Relaxed structures from a DFT study of Sn on Al's site in Y3Al5O12 (Ia-3d)

They can include metastable forms and reference structures, such as a clean host or a free molecule. Learned potentials proposed many of the starting structures, and made any amorphous part.

A periodic cell (Al19O48SnY12, charge +1), relaxed in r2SCAN:
80
Lattice="6.0052 6.0052 -6.0052 6.0052 6.0052 6.0052 6.0052 -6.0052 -6.0052" pbc="T T T"
O 11.643 0.664 -10.119
Al 10.49 -0.007 -8.947
O 13.236 2.405 -8.629
O 9.361 1.219 -8.383
Al 12.007 2.994 -7.507
O 8.397 3.388 -7.219
O 7.785 -0.379 -6.616
O 6.668 -4.113 -6.374
O 11.403 1.779 -6.387
O 12.611 4.211 -6.376
Al 9 -1.5 -6.013
Al 6.007 0 -6.007
Y 8.998 1.502 -6.016
Al 9.071 4.484 -6.014
Y 14.928 4.475 -6.031
O 6.623 1.766 -5.643
O 10.218 -0.369 -5.409
O 13.777 6.37 -5.391
O 7.898 5.638 -5.345
O 8.412 -2.622 -4.784
O 14.408 2.627 -4.791
O 9.635 3.355 -4.789
Y 6.031 -2.917 -4.475
Al 6.014 2.941 -4.487
Y 12.002 2.99 -4.508
O 6.376 -0.599 -4.213
O 12.376 0.616 -4.241
O 11.633 5.396 -4.229
O 8.633 1.217 -3.612
O 15.399 4.793 -3.615
O 9.39 7.228 -3.602
O 4.789 2.378 -3.357
O 7.219 3.613 -3.389
O 13.228 8.401 -3.38
Y 10.48 -0.024 -3.091
Al 3.004 -3.002 -3.005
Y 4.507 0.01 -2.992
Al 7.506 0.006 -2.995
Al 3.004 3.002 -3.005
Al 9.009 3.003 -3.005
Al 10.513 6 -3.014
Y 13.513 5.995 -3.017
Y 7.536 6.03 -2.918
O 13.229 3.628 -2.652
O 4.79 -2.395 -2.629
O 10.8 2.392 -2.619
O 8.629 -1.223 -2.407
O 2.619 1.212 -2.394
O 9.384 4.79 -2.397
O 6.386 0.61 -1.78
O 5.641 5.389 -1.767
O 11.643 6.604 -1.796
Y 6.017 3.015 -1.501
Al 12.005 3.065 -1.523
Y 11.988 8.923 -1.531
O 8.385 2.651 -1.219
O 3.611 3.378 -1.219
O 9.607 8.626 -1.224
O 10.12 0.368 -0.664
O 4.241 -0.365 -0.618
O 7.8 6.374 -0.601
O 11.397 4.24 -0.366
Sn 0 0 0
Al 6.007 0 -0.002
Y 3.09 1.53 0.022
Al 8.947 1.522 0.006
Y 9.021 4.506 0.009
Al 6.006 6.006 -0.002
Al 9.018 7.504 0.004
O 5.407 1.794 0.367
O 6.616 4.227 0.377
O 11.349 10.119 0.366
O 10.234 6.384 0.608
O 9.62 2.619 1.211
Al 6.012 3.012 1.496
O 8.656 4.788 2.377
O 4.785 3.6 2.62
Al 7.526 6.013 2.939
Al 3.005 3.003 3.001
O 6.374 5.344 4.113

A periodic cell (Al19O48SnY12, charge -1), relaxed in r2SCAN:
80
Lattice="6.0052 6.0052 -6.0052 6.0052 6.0052 6.0052 6.0052 -6.0052 -6.0052" pbc="T T T"
O 11.651 0.855 -9.878
Al 9.014 2.991 -9.012
Al 10.498 0.022 -8.884
O 13.267 2.439 -8.616
O 9.318 1.212 -8.334
Al 12.01 2.983 -7.523
O 8.439 3.397 -7.197
O 7.776 -0.421 -6.612
O 6.878 -3.887 -6.38
O 11.409 1.761 -6.414
O 12.602 4.196 -6.375
Y 14.952 4.481 -6.068
Al 9.005 -1.521 -6.012
Al 6.008 -0.009 -6.006
Y 8.983 1.483 -6.008
Al 9.129 4.476 -5.977
Al 12.012 5.996 -6.005
O 6.671 1.725 -5.639
O 10.218 -0.375 -5.416
O 13.746 6.359 -5.343
O 8.113 5.624 -5.161
O 8.46 -2.618 -4.759
O 14.413 2.631 -4.786
O 9.683 3.298 -4.786
Y 6.07 -2.952 -4.5
Al 5.981 2.873 -4.486
Y 12.015 2.967 -4.507
O 12.383 0.653 -4.269
O 6.377 -0.597 -4.207
O 11.605 5.389 -4.237
O 8.648 1.211 -3.611
O 15.428 4.809 -3.579
O 9.406 7.242 -3.566
O 7.199 3.569 -3.41
O 13.237 8.392 -3.374
O 4.788 2.321 -3.311
Y 10.504 -0.068 -3.066
Y 4.51 -0.008 -2.979
Al 7.526 -0.003 -2.996
Al 3.008 2.996 -3.005
Al 9.014 2.992 -3.003
Al 10.5 5.99 -3.011
Y 13.513 5.998 -3.03
Al 9.017 8.996 -3.006
Y 7.53 6.051 -2.942
O 13.238 3.669 -2.699
O 4.791 -2.407 -2.641
O 10.828 2.422 -2.597
O 8.618 -1.261 -2.451
O 2.602 1.18 -2.428
O 9.38 4.774 -2.397
O 6.418 0.592 -1.77
O 11.648 6.584 -1.801
O 5.645 5.332 -1.734
Y 6.01 3.02 -1.499
Al 12.047 3.118 -1.52
Y 11.966 8.937 -1.517
O 8.336 2.689 -1.222
O 3.613 3.361 -1.222
O 9.574 8.606 -1.25
O 9.877 0.357 -0.873
O 4.274 -0.378 -0.662
O 7.809 6.365 -0.588
O 11.353 4.264 -0.367
Sn 12.004 0.003 0.001
Al 8.886 1.508 -0.034
Y 9.039 4.5 -0.002
Al 6.012 5.996 0
Al 9.02 7.513 0.004
Y 3.066 1.5 0.052
O 5.421 1.79 0.363
O 6.616 4.227 0.408
O 11.167 9.886 0.365
O 10.244 6.407 0.605
O 9.586 2.583 1.184
Al 6.016 2.999 1.511
O 8.706 4.774 2.329
O 4.765 3.55 2.609
Al 7.53 5.966 2.885
O 6.383 5.142 3.896

A periodic cell (Al19O48SnY12, atomic moments summing to 0.8 μB), relaxed in r2SCAN:
80
Lattice="6.0052 6.0052 -6.0052 6.0052 6.0052 6.0052 6.0052 -6.0052 -6.0052" pbc="T T T"
O 11.648 0.751 -10.019
Al 9.013 2.993 -9.01
Al 10.498 0.003 -8.92
O 13.252 2.414 -8.622
O 9.343 1.21 -8.362
Al 12.009 2.984 -7.515
O 8.42 3.391 -7.208
O 7.783 -0.405 -6.615
O 6.768 -4.021 -6.373
O 11.406 1.764 -6.403
O 12.607 4.198 -6.376
Al 9.004 -1.518 -6.013
Al 6.01 -0.009 -6.007
Y 8.994 1.491 -6.014
Al 9.1 4.479 -5.995
Y 14.944 4.472 -6.046
Sn 6.011 6 -6.005
Al 12.015 5.995 -6.007
O 6.649 1.741 -5.642
O 10.218 -0.379 -5.415
O 13.765 6.361 -5.368
O 7.999 5.629 -5.25
O 8.435 -2.625 -4.77
O 14.412 2.623 -4.788
O 9.66 3.325 -4.787
Y 6.049 -2.939 -4.483
Al 5.998 2.905 -4.49
Y 12.007 2.972 -4.51
O 12.381 0.631 -4.256
O 6.381 -0.601 -4.21
O 11.62 5.388 -4.235
O 8.641 1.21 -3.611
O 15.415 4.795 -3.597
O 9.399 7.232 -3.584
O 7.21 3.586 -3.402
O 13.235 8.392 -3.375
O 4.791 2.346 -3.335
Y 10.492 -0.048 -3.078
Y 4.512 -0.003 -2.984
Al 7.519 -0.004 -2.995
Al 3.007 2.993 -3.005
Al 9.012 2.993 -3.005
Al 10.507 5.989 -3.014
Y 13.515 5.989 -3.025
Al 9.013 8.998 -3.004
Y 7.532 6.035 -2.933
O 13.234 3.641 -2.675
O 4.79 -2.405 -2.633
O 10.814 2.402 -2.607
O 8.627 -1.246 -2.425
O 2.61 1.192 -2.412
O 9.383 4.776 -2.397
O 6.406 0.598 -1.774
O 5.643 5.356 -1.752
O 11.646 6.587 -1.799
Y 6.018 3.014 -1.501
Al 12.027 3.083 -1.519
Y 11.978 8.927 -1.524
O 8.365 2.663 -1.221
O 3.613 3.363 -1.221
O 9.593 8.611 -1.238
O 10.023 0.358 -0.76
O 4.259 -0.374 -0.64
O 7.807 6.366 -0.594
O 11.376 4.246 -0.367
Y 3.079 1.513 0.037
Al 8.923 1.508 -0.014
Y 9.031 4.497 0.006
Al 6.01 5.996 -0.002
Al 9.022 7.504 0.004
O 5.418 1.788 0.367
O 6.619 4.223 0.394
O 11.258 10.011 0.364
O 10.242 6.391 0.607
O 9.604 2.596 1.199
Al 6.017 3.002 1.506
O 8.681 4.777 2.354
O 4.775 3.573 2.614
Al 7.526 5.984 2.914
O 6.376 5.239 4.014

A periodic cell (Al19O48SnY12, charge +1), relaxed in r2SCAN:
80
Lattice="6.0052 6.0052 -6.0052 6.0052 6.0052 6.0052 6.0052 -6.0052 -6.0052" pbc="T T T"
O 11.623 0.606 -10.23
Al 10.511 0 -9.008
O 13.202 2.411 -8.655
O 9.398 1.221 -8.402
Al 11.992 3.004 -7.518
O 8.415 3.371 -7.217
O 7.818 -0.354 -6.599
O 6.599 -4.213 -6.378
O 11.398 1.788 -6.378
O 12.63 4.207 -6.401
Al 9.027 -1.49 -6.004
Al 12.004 -0.003 -6.002
Y 9.014 1.51 -5.995
Al 9.003 4.508 -6.003
Y 15.019 4.495 -6.017
Al 6.043 0.004 -5.949
O 6.624 1.798 -5.612
O 10.235 -0.36 -5.386
O 7.778 5.63 -5.398
O 13.824 6.36 -5.413
O 8.391 -2.607 -4.801
O 14.421 2.633 -4.796
O 9.611 3.409 -4.756
Y 6 -2.993 -4.519
Y 12.061 2.949 -4.516
Al 5.986 3.001 -4.495
O 11.79 5.312 -4.288
O 6.37 -0.612 -4.205
O 12.386 0.604 -4.218
O 9.229 7.288 -3.695
O 8.643 1.203 -3.616
O 15.402 4.784 -3.609
O 4.781 2.384 -3.364
O 7.194 3.594 -3.357
O 13.241 8.399 -3.379
Al 3.011 -3 -3.001
Al 8.971 -2.944 -3.008
Y 4.489 0 -3.004
Al 7.507 0.001 -3.004
Y 10.52 0 -3.003
Al 8.97 2.947 -2.998
Al 3.01 3 -3.005
Y 7.402 6.005 -3.005
Sn 10.513 6.005 -3.003
Y 13.613 6.005 -3.003
O 4.781 -2.384 -2.643
O 10.794 2.419 -2.644
O 13.24 3.612 -2.628
O 8.642 -1.201 -2.39
O 2.628 1.216 -2.399
O 9.228 4.724 -2.311
O 6.37 0.612 -1.803
O 5.617 5.398 -1.781
O 11.79 6.699 -1.72
Y 6 2.991 -1.488
Al 12.015 3.007 -1.508
Y 12.06 9.06 -1.492
O 9.609 8.601 -1.251
O 8.389 2.608 -1.205
O 3.616 3.375 -1.215
O 4.221 -0.361 -0.584
O 10.234 0.361 -0.62
O 7.779 6.38 -0.61
O 11.408 4.253 -0.408
Al 6.044 -0.004 -0.058
Y 2.953 1.513 -0.055
Al 12.004 0.002 -0.004
Al 9.028 1.491 -0.003
Al 9.004 7.501 -0.004
Y 8.962 4.49 0.054
O 5.402 1.752 0.406
O 6.601 4.213 0.37
O 11.398 10.222 0.37
O 10.225 6.365 0.584
O 9.622 2.629 1.214
Al 6.011 2.998 1.505
O 8.633 4.789 2.398
O 4.789 3.585 2.641
Al 7.508 6.005 3.002
O 6.38 5.401 4.216

A periodic cell (Al19O48SnY12, charge -1), relaxed in r2SCAN:
80
Lattice="6.0052 6.0052 -6.0052 6.0052 6.0052 6.0052 6.0052 -6.0052 -6.0052" pbc="T T T"
O 11.623 0.577 -10.246
Al 10.514 0.001 -9.012
O 13.134 2.493 -8.598
O 9.408 1.232 -8.428
Al 11.932 3.037 -7.496
O 8.417 3.356 -7.232
O 7.896 -0.356 -6.572
O 6.589 -4.231 -6.385
O 11.385 1.806 -6.359
O 12.645 4.222 -6.442
Al 9.086 -1.48 -6.006
Y 9.021 1.51 -5.99
Al 9.006 4.497 -6.017
Y 15.001 4.505 -6.036
Al 6.096 0.005 -5.923
O 6.688 1.819 -5.528
O 7.735 5.558 -5.474
O 10.274 -0.349 -5.372
O 13.854 6.389 -5.444
O 8.329 -2.479 -4.819
O 14.432 2.642 -4.802
O 9.612 3.396 -4.777
Y 6.029 -3.024 -4.495
Al 5.995 3.024 -4.484
Y 12.062 2.994 -4.502
O 11.941 5.196 -4.303
O 6.372 -0.586 -4.179
O 12.399 0.607 -4.221
O 8.782 7.388 -3.89
O 8.666 1.227 -3.592
O 15.412 4.775 -3.599
O 4.789 2.394 -3.36
O 13.25 8.428 -3.396
O 7.199 3.616 -3.347
Sn 10.563 6.314 -3.127
Al 8.891 -2.942 -3.049
Y 4.497 -0.002 -2.999
Al 7.519 0.028 -2.996
Y 10.525 -0.005 -3.015
Al 3.025 2.998 -3.001
Al 9.017 3.018 -3
Y 7.447 5.966 -3.006
Y 13.575 5.979 -2.966
O 4.745 -2.362 -2.644
O 10.815 2.426 -2.634
O 13.282 3.573 -2.584
O 8.646 -1.182 -2.389
O 2.633 1.205 -2.422
O 9.293 4.78 -2.343
O 6.377 0.62 -1.793
O 5.605 5.41 -1.766
O 11.975 6.688 -1.579
Y 6.012 2.983 -1.483
Al 12.022 3.022 -1.493
Y 12.03 8.968 -1.501
O 9.571 8.607 -1.275
O 8.416 2.624 -1.22
O 3.652 3.366 -1.203
O 4.223 -0.367 -0.578
O 10.247 0.361 -0.634
O 7.78 6.377 -0.59
O 11.447 4.238 -0.352
Al 6.063 -0.022 -0.021
Y 2.914 1.517 -0.046
Al 9.053 1.507 -0.02
Y 9.034 4.511 -0.018
Al 6.016 6.007 0.01
Al 9.009 7.505 -0.016
Al 12.003 11.981 -0.024
O 11.365 10.191 0.348
O 5.412 1.753 0.36
O 6.598 4.198 0.372
O 10.242 6.393 0.594
O 9.642 2.641 1.194
Al 5.985 2.971 1.509
O 8.64 4.795 2.374
O 4.746 3.596 2.61
Al 9.005 3.01 2.979
Al 7.511 5.992 2.988
O 6.372 5.38 4.187

A periodic cell (Al19O48SnY12, atomic moments summing to 0.8 μB), relaxed in r2SCAN:
80
Lattice="6.0052 6.0052 -6.0052 6.0052 6.0052 6.0052 6.0052 -6.0052 -6.0052" pbc="T T T"
O 11.618 0.597 -10.238
Al 10.51 0 -9.009
O 13.18 2.421 -8.646
O 9.402 1.229 -8.412
Al 11.976 3.006 -7.517
O 8.417 3.371 -7.22
O 7.84 -0.362 -6.588
O 6.596 -4.216 -6.375
O 11.385 1.798 -6.372
O 12.65 4.204 -6.435
Al 9.044 -1.491 -6.003
Al 6.054 0.013 -5.96
Al 12.004 0.007 -5.999
Y 9.012 1.511 -5.991
Al 9.005 4.506 -5.999
Y 15.016 4.495 -6.022
O 6.645 1.801 -5.577
O 10.244 -0.36 -5.38
O 7.764 5.612 -5.418
O 13.845 6.367 -5.424
O 8.37 -2.573 -4.805
O 14.422 2.634 -4.792
O 9.6 3.401 -4.755
Y 6.004 -2.988 -4.513
Al 5.971 3 -4.495
Y 12.054 2.976 -4.517
O 11.869 5.273 -4.318
O 6.371 -0.605 -4.207
O 12.386 0.606 -4.214
O 9.149 7.32 -3.738
O 8.644 1.202 -3.609
O 15.407 4.776 -3.6
O 4.77 2.377 -3.364
O 7.174 3.585 -3.365
O 13.254 8.419 -3.397
Al 3.01 -2.995 -3.01
Al 8.96 -2.957 -3.017
Y 4.497 0 -3.003
Al 7.507 0 -3.003
Y 10.519 0 -3.004
Al 3.01 2.995 -2.997
Al 8.96 2.957 -2.99
Y 7.429 6.006 -3.003
Sn 10.508 6.005 -3.003
Y 13.591 6.005 -3.004
O 4.77 -2.377 -2.643
O 10.791 2.421 -2.637
O 13.254 3.591 -2.611
O 8.645 -1.202 -2.398
O 2.628 1.211 -2.398
O 9.148 4.69 -2.269
O 6.371 0.605 -1.801
O 5.613 5.408 -1.775
O 11.87 6.738 -1.688
Y 6.003 2.987 -1.493
Al 12.014 3.011 -1.505
Y 12.054 9.034 -1.491
O 9.601 8.609 -1.251
O 8.369 2.573 -1.203
O 3.629 3.368 -1.206
O 4.222 -0.367 -0.583
O 10.244 0.361 -0.627
O 7.765 6.398 -0.589
O 11.418 4.253 -0.398
Al 6.054 -0.013 -0.047
Y 2.96 1.513 -0.027
Al 9.043 1.491 -0.004
Y 8.964 4.492 0.026
Al 9.005 7.504 -0.008
O 5.413 1.752 0.396
O 6.596 4.216 0.368
O 11.385 10.213 0.364
O 10.228 6.372 0.581
O 9.635 2.637 1.204
Al 6.008 2.994 1.503
O 8.633 4.794 2.397
O 4.786 3.584 2.635
Al 7.507 6.005 3.002
O 6.381 5.399 4.212
Al 5.999 5.998 5.997

A periodic cell (Al39O96SnY24, charge +1), relaxed in r2SCAN:
160
Lattice="0 0 -12.0104 0 12.0104 0 12.0104 0 0" pbc="T T T"
Y 3.096 1.532 -11.982
Al 8.945 1.521 -12.001
Al 3.006 4.512 -12.009
Y 9.003 4.513 -12.006
O 5.407 1.796 -11.638
O 6.612 4.222 -11.64
O 0.616 7.769 -11.646
O 11.349 10.118 -11.643
O 7.769 0.364 -11.394
O 4.219 5.64 -11.404
O 10.227 6.382 -11.402
O 1.892 11.643 -11.35
O 9.62 2.622 -10.8
O 2.412 3.386 -10.782
O 8.4 8.636 -10.799
O 3.628 9.363 -10.794
Al 6.012 3.015 -10.503
Y 0.028 3.097 -10.478
Al 0.009 8.945 -10.489
Y 5.999 8.99 -10.501
O 0.372 5.407 -10.214
O 6.375 6.611 -10.222
O 5.628 11.402 -10.227
O 11.644 0.661 -10.118
O 3.385 1.228 -9.598
O 8.642 4.789 -9.615
O 2.631 7.225 -9.613
O 9.388 10.8 -9.62
O 7.225 2.397 -9.38
O 4.797 3.615 -9.373
O 10.794 8.383 -9.363
O 1.211 9.619 -9.388
Al 4.512 0.001 -9.004
Al 3.017 3.017 -8.993
Al 9.007 3.004 -9.006
Al 1.507 6.012 -8.995
Y 4.507 6.009 -8.999
Al 7.506 6.001 -9.008
Y 10.501 6.011 -8.99
Al 3.004 9.007 -9.006
Al 9.006 9.007 -9.007
Y 7.497 12.006 -9.003
Y 1.532 0.028 -8.914
Al 10.489 12.001 -8.945
O 1.228 2.412 -8.625
O 10.799 3.61 -8.636
O 4.79 8.405 -8.634
O 7.222 9.615 -8.642
O 9.362 1.216 -8.383
O 2.637 4.797 -8.394
O 8.634 7.22 -8.404
O 3.374 10.799 -8.401
O 5.64 0.606 -7.791
O 6.376 5.4 -7.792
O 0.37 6.612 -7.789
O 11.646 11.394 -7.769
Al 0.001 3.006 -7.498
Y 6.009 3.011 -7.503
Y 0.004 9.003 -7.497
Al 6.009 9.008 -7.506
O 3.616 2.637 -7.214
O 8.404 3.376 -7.22
O 2.395 8.642 -7.222
O 9.613 9.38 -7.225
O 1.796 0.372 -6.603
O 10.222 5.636 -6.61
O 4.218 6.377 -6.61
O 7.788 11.64 -6.612
O 11.402 1.783 -6.382
O 0.606 4.219 -6.371
O 6.611 7.792 -6.376
O 5.4 10.222 -6.374
Al 0 0 -6.005
Al 6.005 0 -6.005
Al 3.015 1.507 -5.998
Y 8.99 1.51 -6.011
Y 3.011 4.506 -6.001
Al 9.008 4.504 -6.001
Al 0 6.005 -6.005
Al 6.005 6.005 -6.005
Al 3.002 7.506 -6.009
Y 8.999 7.504 -6.009
Y 3.02 10.501 -5.999
Al 8.995 10.504 -6.012
O 6.61 1.788 -5.636
O 5.399 4.218 -5.634
O 11.404 7.791 -5.639
O 0.608 10.227 -5.628
O 4.222 0.37 -5.398
O 7.792 5.634 -5.4
O 1.788 6.374 -5.4
O 10.214 11.638 -5.407
O 2.397 2.63 -4.785
O 9.615 3.368 -4.788
O 3.606 8.634 -4.79
O 8.394 9.373 -4.797
Al 6.001 3.002 -4.504
Y 12.006 3.007 -4.514
Y 6.001 8.999 -4.507
Al 12.009 9.004 -4.512
O 0.364 0.616 -4.241
O 11.64 5.398 -4.221
O 5.634 6.611 -4.218
O 6.37 11.405 -4.219
O 8.636 1.211 -3.61
O 3.376 4.79 -3.606
O 9.373 7.213 -3.615
O 2.648 10.795 -3.627
O 4.788 2.396 -3.368
O 7.22 3.606 -3.376
O 1.211 8.4 -3.374
O 10.782 9.598 -3.385
Al 1.521 0.009 -3.065
Y 10.478 11.982 -3.096
Y 4.513 0.005 -3.007
Al 7.498 -0.001 -3.006
Al 3.004 3.004 -3.003
Al 9.006 3.003 -3.003
Y 1.509 5.999 -3.02
Al 4.504 6.009 -3.002
Y 7.503 6.001 -3.011
Al 10.503 5.998 -3.015
Al 3.003 9.007 -3.004
Al 8.993 8.993 -3.017
O 10.799 2.391 -2.622
O 1.216 3.627 -2.648
O 7.213 8.395 -2.637
O 4.785 9.613 -2.63
O 2.622 1.21 -2.39
O 9.38 4.785 -2.397
O 3.367 7.222 -2.395
O 8.625 10.782 -2.412
O 0.366 11.35 -1.892
O 6.382 0.608 -1.783
O 5.636 5.4 -1.788
O 11.638 6.603 -1.796
Y 6.011 3.02 -1.509
Al 12.001 3.066 -1.521
Y 11.982 8.914 -1.532
Al 5.998 8.995 -1.507
O 8.382 2.648 -1.216
O 3.61 3.374 -1.211
O 9.598 8.625 -1.228
O 2.39 9.388 -1.211
O 10.118 0.367 -0.661
O 1.783 5.628 -0.608
O 7.791 6.371 -0.606
O 4.241 11.646 -0.616
O 0.661 1.892 -0.367
O 11.394 4.241 -0.364
O 5.398 7.788 -0.37
O 6.603 10.215 -0.372
Sn -0.001 0 0
Al 6.005 0 0
Al 0 6.005 0
Al 6.005 6.005 0
Y 3.007 7.497 -0.004
Al 9.004 7.498 -0.001
Al 3.065 10.489 -0.009
Y 8.914 10.478 -0.028

A periodic cell (Al39O96SnY24, charge -1), relaxed in r2SCAN:
160
Lattice="0 0 -12.0104 0 12.0104 0 12.0104 0 0" pbc="T T T"
Sn 12 0.009 -12.009
Y 9.016 4.509 -12.002
Al 8.995 7.509 -12.007
Al 3.115 10.499 -11.981
Y 3.074 1.525 -11.936
O 11.149 9.891 -11.659
O 5.408 1.802 -11.628
O 6.596 4.228 -11.634
O 0.661 7.738 -11.647
O 4.22 5.65 -11.418
O 10.23 6.41 -11.39
O 7.734 0.362 -11.347
O 2.108 11.657 -11.154
O 9.577 2.6 -10.821
O 8.391 8.64 -10.787
O 3.665 9.321 -10.79
O 2.495 3.427 -10.725
Al 6.009 3.022 -10.496
Y 0.077 3.077 -10.486
Al 11.981 8.892 -10.498
Y 6.008 8.989 -10.507
O 0.383 5.409 -10.208
O 6.375 6.612 -10.219
O 5.601 11.389 -10.229
O 11.66 0.873 -9.874
O 8.64 4.788 -9.618
O 2.638 7.22 -9.606
O 9.41 10.821 -9.58
O 3.424 1.282 -9.52
O 7.219 2.404 -9.373
O 1.191 9.581 -9.408
O 4.827 3.653 -9.348
O 10.789 8.344 -9.32
Al 3.05 3.049 -8.961
Al 9.01 2.994 -9.016
Al 1.515 6.01 -8.988
Y 4.509 6.022 -8.997
Al 7.506 6 -9.01
Y 10.507 6.002 -8.989
Al 2.994 9.01 -9.015
Al 9.015 9.016 -9.01
Al 4.502 12.007 -8.995
Y 7.502 12.002 -9.016
Al 10.499 0.031 -8.887
Y 1.523 0.075 -8.935
O 1.287 2.496 -8.583
O 10.787 3.619 -8.64
O 4.793 8.402 -8.626
O 7.222 9.618 -8.639
O 2.663 4.828 -8.356
O 8.627 7.216 -8.401
O 3.37 10.788 -8.391
O 9.317 1.221 -8.341
O 5.649 0.593 -7.79
O 6.381 5.406 -7.787
O 0.375 6.597 -7.783
O 11.647 11.347 -7.735
Y 6.022 3.013 -7.501
Al 12.007 3.014 -7.509
Y 0.007 9.016 -7.501
Al 6.011 9.009 -7.506
O 3.654 2.661 -7.184
O 8.4 3.384 -7.216
O 2.392 8.639 -7.222
O 9.606 9.373 -7.22
O 1.801 0.382 -6.601
O 10.219 5.635 -6.611
O 4.224 6.382 -6.604
O 7.782 11.634 -6.596
O 11.39 1.78 -6.408
O 0.592 4.22 -6.361
O 6.604 7.787 -6.381
O 5.399 10.22 -6.375
Al 0 -0.001 -6.004
Al 6.005 0 -6.005
Al 3.022 1.515 -6.001
Y 8.988 1.503 -6.001
Y 3.012 4.509 -5.99
Al 9.009 4.504 -5.999
Al -0.001 6.005 -6.005
Al 6.005 6.005 -6.005
Al 3.001 7.506 -6.011
Y 8.997 7.501 -6.022
Y 3.021 10.507 -6.008
Al 8.988 10.495 -6.01
O 6.611 1.791 -5.636
O 5.405 4.224 -5.629
O 11.417 7.79 -5.649
O 0.621 10.23 -5.601
O 4.227 0.376 -5.414
O 7.787 5.629 -5.406
O 1.79 6.375 -5.4
O 10.208 11.628 -5.409
O 2.403 2.638 -4.791
O 9.618 3.371 -4.788
O 3.609 8.626 -4.794
O 8.357 9.348 -4.828
Al 5.999 3.002 -4.505
Y 12.002 2.994 -4.509
Al 0.003 8.995 -4.503
Y 5.989 8.998 -4.509
O 0.362 0.659 -4.272
O 11.634 5.414 -4.228
O 5.63 6.605 -4.224
O 6.36 11.419 -4.22
O 9.349 7.184 -3.653
O 2.69 10.79 -3.666
O 8.639 1.223 -3.619
O 3.384 4.794 -3.61
O 4.788 2.393 -3.371
O 7.216 3.61 -3.385
O 1.222 8.391 -3.372
O 10.727 9.518 -3.425
Y 10.485 11.934 -3.075
Al 1.511 11.981 -3.117
Y 4.508 0.009 -2.994
Al 7.508 0.004 -3.014
Al 2.995 2.996 -3.001
Al 9.015 3.001 -2.994
Y 1.503 6.009 -3.023
Al 4.504 6.011 -3.002
Y 7.501 5.989 -3.013
Al 10.495 6.001 -3.022
Al 3 9.015 -2.995
Al 8.961 8.961 -3.049
O 1.221 3.669 -2.692
O 7.183 8.356 -2.662
O 10.82 2.433 -2.6
O 4.79 9.607 -2.638
O 8.581 10.723 -2.497
O 2.601 1.191 -2.431
O 9.372 4.791 -2.404
O 3.371 7.222 -2.392
O 0.354 11.147 -2.114
O 6.408 0.62 -1.78
O 5.636 5.4 -1.791
O 11.628 6.602 -1.802
Y 6.001 3.023 -1.503
Al 0.031 3.122 -1.511
Y 11.937 8.936 -1.523
Al 6 8.988 -1.515
O 9.518 8.585 -1.284
O 8.339 2.694 -1.221
O 3.619 3.372 -1.223
O 2.43 9.407 -1.192
O 9.869 0.352 -0.88
O 4.271 11.647 -0.659
O 1.78 5.602 -0.62
O 7.79 6.362 -0.592
O 0.875 2.131 -0.354
O 11.348 4.275 -0.362
O 5.413 7.783 -0.375
O 6.6 10.209 -0.383
Y 8.933 10.487 -0.078
Al 6.003 0 0.001
Al 8.885 1.511 -0.032
Al 3.014 4.503 -0.003
Al -0.001 6.006 0.001
Al 6.005 6.006 0
Y 2.994 7.502 -0.008

A periodic cell (Al19O48SnY12, charge +1), relaxed in HSE06:
80
Lattice="6.0052 6.0052 -6.0052 6.0052 6.0052 6.0052 6.0052 -6.0052 -6.0052" pbc="T T T"
O 11.649 0.652 -10.133
Al 10.495 -0.006 -8.95
O 13.228 2.407 -8.636
O 9.358 1.211 -8.387
Al 12.007 2.994 -7.505
O 8.401 3.382 -7.214
O 7.788 -0.374 -6.616
O 6.658 -4.125 -6.373
O 11.403 1.783 -6.38
O 12.611 4.207 -6.37
Al 9 -1.498 -6.012
Y 8.994 1.497 -6.02
Al 9.068 4.486 -6.013
Y 14.928 4.477 -6.034
O 6.62 1.77 -5.646
O 10.214 -0.363 -5.407
O 7.886 5.64 -5.355
O 13.781 6.367 -5.392
O 8.412 -2.628 -4.79
O 14.409 2.635 -4.794
O 9.632 3.349 -4.796
Y 6.034 -2.914 -4.482
Al 6.012 2.943 -4.487
Y 12.001 2.991 -4.505
O 6.37 -0.598 -4.208
O 12.374 0.615 -4.237
O 11.635 5.397 -4.225
O 8.642 1.211 -3.611
O 15.395 4.799 -3.613
O 9.382 7.224 -3.602
O 4.794 2.379 -3.351
O 7.215 3.612 -3.385
O 13.224 8.401 -3.374
Y 10.486 -0.027 -3.089
Al 3.004 -3.003 -3.004
Y 4.506 0.012 -2.993
Al 7.506 0.006 -2.996
Al 3.004 3.004 -3.004
Al 9.009 3.002 -3.004
Al 10.51 6.001 -3.013
Y 13.508 5.994 -3.016
Y 7.538 6.033 -2.916
O 13.224 3.627 -2.656
O 4.796 -2.397 -2.636
O 10.804 2.393 -2.624
O 8.636 -1.217 -2.407
O 2.624 1.209 -2.395
O 9.377 4.793 -2.398
O 6.381 0.608 -1.783
O 5.648 5.391 -1.771
O 11.646 6.605 -1.8
Y 6.018 3.016 -1.503
Al 12.005 3.062 -1.522
Y 11.985 8.92 -1.533
O 8.385 2.654 -1.214
O 3.61 3.372 -1.213
O 9.606 8.636 -1.22
O 10.131 0.364 -0.652
O 4.237 -0.361 -0.617
O 7.806 6.37 -0.6
O 11.396 4.236 -0.363
Al 6.006 0.001 -0.001
Y 3.091 1.528 0.026
Al 8.95 1.52 0.004
Y 9.023 4.505 0.008
Al 6.008 6.005 -0.001
Al 12.011 6.005 -0.002
Al 9.018 7.508 0.003
O 5.407 1.8 0.361
O 6.615 4.222 0.373
O 11.361 10.13 0.363
O 10.228 6.381 0.606
O 9.618 2.622 1.207
Al 6.011 3.011 1.5
O 8.662 4.792 2.376
O 4.787 3.601 2.627
Al 7.527 6.011 2.942
Al 3.003 3.003 3.001
O 6.373 5.353 4.123
Sn 6.007 6.005 6.001
